Crystal record: NbTiV2Si4 (Pmmm)

NbTiV2Si4 was derived from HfTiV2Si4 (Pmm2; itself made from TiSi by substitution) by replacing Hf by Nb.

Method
Structure relaxed by PBEsol in the program Quantum ESPRESSO. Relaxed separately: the machine-learned potential PET-MAD-S 1.6.

Computing times, on virtual CPUs of a shared server
Method | k-points | One run
PBEsol (Quantum ESPRESSO) | 10×5×9 | 3.2 min on 8 CPUs
r2SCAN (GPAW) | 10×5×9 | not given
PET-MAD-S 1.6 | n/a | under 1 s on 1 CPU
One run is the wall time to compute the 8-atom cell from scratch, at fixed geometry with those k-points, plus any analysis of its bands, orbitals and charges, which differs between methods.

A machine-learned potential finds that this structure, once disturbed, distorts and gains at least 19 meV per atom. The density of states is a broadened average over interpolated bands, and can be 20% or more from the value at the Fermi level itself.

Properties
Property | Method and value
Formation energy (eV/atom) | PBEsol gives −0.439, PET-MAD-S 1.6 gives −0.337
Volume per atom (Å³) | PBEsol gives 13.68, PET-MAD-S 1.6 gives 13.85
Bulk modulus (GPa) | PET-MAD-S 1.6 gives 146
Density of states at E_F (states/eV per atom) | PBEsol gives 0.67

It has no band gap in PBEsol.

Stability
At 0 K, PET-MAD-S 1.6 finds it unstable, with imaginary vibration in a supercell of 64 atoms (down to 105i cm⁻¹).

Structure
data_NbTiV2Si4
_symmetry_space_group_name_H-M 'Pmmm'
_symmetry_Int_Tables_number 47
_cell_length_a 3.411
_cell_length_b 4.304
_cell_length_c 7.453
_cell_angle_alpha 90
_cell_angle_beta 90
_cell_angle_gamma 90
loop_
_atom_site_label
_atom_site_fract_x
_atom_site_fract_y
_atom_site_fract_z
Si1 0 0 0.261
Si2 0.5 0.5 0.264
Ti1 0.5 0 0
V1 0 0.5 0.5
V2 0.5 0 0.5
Nb1 0 0.5 0